Relaxed structures: FeSbAs

One point defect at a time was put into FeSbAs: Fe vacancy; Fe-on-Sb antisite. The perfect cell has 24 atoms. Its lattice was held, and the atoms relaxed.

A neutral Fe vacancy in FeSbAs (Pmn21), 24-atom cell, relaxed in PBE (GPAW):
23
Lattice="6.0916 -5.564 0 -6.0916 -5.564 0 0 5.564 -6.2704" pbc="T T T"
Sb 0 5.208 -5.97
Sb -3.057 -0.4 -5.91
Sb 3.057 -0.4 -5.91
Sb 0 -0.391 -5.849
Fe -1.494 -4.048 -5.064
Fe 1.494 -4.048 -5.064
Fe -1.522 1.525 -5.068
Fe 1.522 1.525 -5.068
As 0 3.127 -4.254
As -3.019 -2.452 -4.1
As 0 -2.498 -4.078
As 3.019 -2.452 -4.1
Sb -1.522 0.422 -2.766
Sb 1.522 0.422 -2.766
Sb -1.474 -5.254 -2.742
Sb 1.474 -5.254 -2.742
Fe -2.956 -1.509 -1.922
Fe 0 -1.51 -1.949
Fe 2.956 -1.509 -1.922
As -1.488 -8.62 -0.983
As 1.488 -8.62 -0.983
As -1.519 -3.127 -1.006
As 1.519 -3.127 -1.006
